Cs2Li2CdHgSe4 (C222)

Cs2Li2CdHgSe4 was derived from CsLiHgSe2 (I-4m2) by replacing 50% of the Hg by Cd in an ordered pattern.

Structure relaxed by PBEsol in the program VASP. Relaxed separately: the hybrid HSE06 (VASP), the machine-learned potential PET-OMAD-S and r2SCAN (GPAW).

Computing times, on virtual CPUs of a shared Intel Xeon server
Method | k-points | One run
PBEsol (VASP) | 4×4×4 | not given
r2SCAN (GPAW) | 4×4×4 | 6.2 min on 8 CPUs
HSE12s (VASP) | 3×3×3 | not given
HSE06 (VASP) | 3×3×3 | not given
PET-OMAD-S | n/a | under 1 s on 1 CPU
One run is the wall time to compute the 10-atom cell from scratch, at fixed geometry with those k-points, plus any analysis of its bands, orbitals and charges, which differs between methods. Semilocal runs correct the energies, forces and stresses of HSE12s (VASP) and HSE06 (VASP) for a coarse k-mesh, and a single run's time leaves them out.

Spin-orbit coupling is left out of the properties listed below, though the crystal holds Hg. The HSE06 k-mesh is coarse, which can put its gap about 0.05 eV off.

data_Cs2Li2CdHgSe4
_symmetry_space_group_name_H-M 'C222'
_symmetry_Int_Tables_number 21
_cell_length_a 6.154
_cell_length_b 14.558
_cell_length_c 6.155
_cell_angle_alpha 90
_cell_angle_beta 90
_cell_angle_gamma 90
loop_
_atom_site_label
_atom_site_fract_x
_atom_site_fract_y
_atom_site_fract_z
Li1 0 0.5 0.5
Li2 0 0 0
Se1 0.2478 0.1062 0.2526
Cs1 0.25 0.75 0.2466
Cd1 0 0 0.5
Hg1 0 0.5 0

Property | Method and value
Band gap (eV) | PBEsol gives 1.21, HSE06 gives 2.14, r2SCAN gives 1.70
Formation energy (eV/atom) | PBEsol gives −0.988, HSE06 gives −1.102, PET-OMAD-S gives −0.990
Volume per atom (Å³) | PBEsol gives 27.57, HSE06 gives 29.05, PET-OMAD-S gives 27.37, r2SCAN gives 28.90
Bulk modulus (GPa) | PBEsol gives 25, PET-OMAD-S gives 23, r2SCAN gives 24
Harmonic-mean electron mass (m_e) | PBEsol gives 0.167, HSE06 gives 0.208
Harmonic-mean hole mass (m_e) | PBEsol gives 0.41, HSE06 gives 0.64

In PBEsol the gap is direct in this ordered cell; the valence edge is mainly Se p; the conduction edge is mainly Se p, Hg s and Se s.

At 0 K, PBEsol finds no imaginary vibration at the zone centre.